Relaxed structures: La2AuAgAl6

In La2AuAgAl6, a fraction x of the Ag atoms was replaced by Cu. Every composition used one cell of 20 atoms with 2 of these sites, and the atoms and the lattice relaxed.

La2AuAgAl6 (P4mm), relaxed in PBEsol (VASP):
{"group": "P4mm", "cell": {"a": 4.344, "c": 10.877}, "sites": [["Ag", "1b", 0.5, 0.5, 0.8723], ["Al", "1a", 0, 0, 0.5997], ["Al", "1b", 0.5, 0.5, 0.1029], ["Al", "2c", 0, 0.5, 0.2497], ["Al", "2c", 0, 0.5, 0.7465], ["Au", "1a", 0, 0, 0.3714], ["La", "1a", 0, 0, 0.01], ["La", "1b", 0.5, 0.5, 0.5055]]}

La2AuCuAl6 (P4mm), relaxed in PBEsol (VASP):
{"group": "P4mm", "cell": {"a": 4.307, "c": 10.69}, "sites": [["Al", "1a", 0, 0, 0.0922], ["Al", "1b", 0.5, 0.5, 0.6049], ["Al", "2c", 0, 0.5, 0.2457], ["Al", "2c", 0, 0.5, 0.7569], ["Au", "1b", 0.5, 0.5, 0.372], ["Cu", "1a", 0, 0, 0.8681], ["La", "1a", 0, 0, 0.5094], ["La", "1b", 0.5, 0.5, 0.0023]]}
